Computed properties of Hf2ZrNbO8 (P-4m2)

This crystal was modelled from Hf2ZrTiO8 (P-4m2; itself made from HfO2 by substitution) by replacing Ti by Nb.

We optimised the atoms and lattice with plane-wave PBEsol in VASP, keeping the symmetry. For comparison we relaxed it with the machine-learned potential SevenNet-l3i5.

Computing times, on virtual CPUs of a shared server
Method | k-points | One run
PBEsol (VASP) | 10×10×3 | 4.1 min on 1 CPU
SevenNet-l3i5 | n/a | 1.1 s on 1 CPU
One run is the wall time to compute the 12-atom cell from scratch, at fixed geometry with those k-points, plus any analysis of its bands, orbitals and charges, which differs between methods.

Tetragonal, P-4m2 (No. 115), with a = 3.556 Å, c = 10.191 Å
O 2g (0, 1/2, 0.3488), 2g (1/2, 0, 0.3959), 2g (1/2, 0, 0.1449), 2g (0, 1/2, 0.0980)
Nb 1a (0, 0, 0)
Zr 1d (0, 0, 1/2)
Hf 2f (1/2, 1/2, 0.2470)

Property | Method and value
Formation energy (eV/atom) | PBEsol gives −3.314, SevenNet-l3i5 gives −3.134
Volume per atom (Å³) | PBEsol gives 10.74, SevenNet-l3i5 gives 11.44

It has no band gap in PBEsol, and the states at the Fermi level are mainly Nb d.

At 0 K, SevenNet-l3i5 finds it unstable, with imaginary vibration at the zone centre (down to 30i cm⁻¹).